Relaxed structures: WTaSTe3

Hydrostatic pressure was applied to WTaSTe3. The atoms and the lattice relaxed at each pressure.

WTaSTe3 (P3m1), at 2 GPa, relaxed in rev-vdW-DF2 (VASP):
{"group": "P3m1", "cell": {"a": 3.451, "c": 13.371}, "sites": [["S", "1a", 0, 0, 0.3751], ["Ta", "1a", 0, 0, 0.7434], ["Te", "1a", 0, 0, 0.127], ["Te", "1c", "2/3", "1/3", 0.5991], ["Te", "1c", "2/3", "1/3", 0.8878], ["W", "1c", "2/3", "1/3", 0.2676]]}

WTaSTe3 (P3m1), at 4 GPa, relaxed in rev-vdW-DF2 (VASP):
{"group": "P3m1", "cell": {"a": 3.409, "c": 13.227}, "sites": [["S", "1a", 0, 0, 0.3772], ["Ta", "1a", 0, 0, 0.7434], ["Te", "1a", 0, 0, 0.1248], ["Te", "1c", "2/3", "1/3", 0.5958], ["Te", "1c", "2/3", "1/3", 0.8909], ["W", "1c", "2/3", "1/3", 0.2678]]}

WTaSTe3 (P3m1), at 6 GPa, relaxed in rev-vdW-DF2 (VASP):
{"group": "P3m1", "cell": {"a": 3.373, "c": 13.125}, "sites": [["S", "1a", 0, 0, 0.3788], ["Ta", "1a", 0, 0, 0.7434], ["Te", "1a", 0, 0, 0.1232], ["Te", "1c", "2/3", "1/3", 0.5933], ["Te", "1c", "2/3", "1/3", 0.8932], ["W", "1c", "2/3", "1/3", 0.268]]}
